Relaxed structures: Ca3Hf3Sn2C2

In Ca3Hf3Sn2C2, every Sn atom was replaced by Si, Ge, Cd or Pb. Each began in the structure of Ca3Hf3Sn2C2, and the atoms and the lattice relaxed within its symmetry.

Ca3Hf3Si2C2 (P-4m2), unstable to distortion according to a learned potential, relaxed in PBEsol (VASP):
{"group": "P-4m2", "cell": {"a": 4.553, "c": 9.12}, "sites": [["C", "2f", 0.5, 0.5, 0.2359], ["Ca", "1c", 0.5, 0.5, 0.5], ["Ca", "2g", 0, 0.5, 0.2593], ["Hf", "1b", 0.5, 0.5, 0], ["Hf", "2g", 0, 0.5, 0.7664], ["Si", "1a", 0, 0, 0], ["Si", "1d", 0, 0, 0.5]]}

Ca3Hf3Ge2C2 (P-4m2), unstable to distortion according to a learned potential, relaxed in PBEsol (VASP):
{"group": "P-4m2", "cell": {"a": 4.571, "c": 9.156}, "sites": [["C", "2f", 0.5, 0.5, 0.2356], ["Ca", "1c", 0.5, 0.5, 0.5], ["Ca", "2g", 0, 0.5, 0.2591], ["Ge", "1a", 0, 0, 0], ["Ge", "1d", 0, 0, 0.5], ["Hf", "1b", 0.5, 0.5, 0], ["Hf", "2g", 0, 0.5, 0.7663]]}

Ca3Hf3Cd2C2 (P-4m2), relaxed in PBEsol (VASP):
{"group": "P-4m2", "cell": {"a": 4.635, "c": 9.603}, "sites": [["C", "2f", 0.5, 0.5, 0.2261], ["Ca", "1c", 0.5, 0.5, 0.5], ["Ca", "2g", 0, 0.5, 0.2499], ["Cd", "1a", 0, 0, 0], ["Cd", "1d", 0, 0, 0.5], ["Hf", "1b", 0.5, 0.5, 0], ["Hf", "2g", 0, 0.5, 0.772]]}

Ca3Hf3Pb2C2 (P-4m2), relaxed in PBEsol (VASP):
{"group": "P-4m2", "cell": {"a": 4.679, "c": 9.354}, "sites": [["C", "2f", 0.5, 0.5, 0.2342], ["Ca", "1c", 0.5, 0.5, 0.5], ["Ca", "2g", 0, 0.5, 0.2536], ["Hf", "1b", 0.5, 0.5, 0], ["Hf", "2g", 0, 0.5, 0.7649], ["Pb", "1a", 0, 0, 0], ["Pb", "1d", 0, 0, 0.5]]}

Ca3Hf3Pb2C2 (P-4m2), held on the lattice of Ca3Hf3Sn2C2, relaxed in r2SCAN (VASP):
{"group": "P-4m2", "cell": {"a": 4.695, "c": 9.374}, "sites": [["C", "2f", 0.5, 0.5, 0.2336], ["Ca", "1c", 0.5, 0.5, 0.5], ["Ca", "2g", 0, 0.5, 0.255], ["Hf", "1b", 0.5, 0.5, 0], ["Hf", "2g", 0, 0.5, 0.7654], ["Pb", "1a", 0, 0, 0], ["Pb", "1d", 0, 0, 0.5]]}

Ca3Hf3Pb2C2 (P-4m2), held on the lattice of Ca3Hf3Sn2C2, relaxed in PBEsol (VASP):
{"group": "P-4m2", "cell": {"a": 4.651, "c": 9.293}, "sites": [["C", "2f", 0.5, 0.5, 0.235], ["Ca", "1c", 0.5, 0.5, 0.5], ["Ca", "2g", 0, 0.5, 0.2543], ["Hf", "1b", 0.5, 0.5, 0], ["Hf", "2g", 0, 0.5, 0.7639], ["Pb", "1a", 0, 0, 0], ["Pb", "1d", 0, 0, 0.5]]}
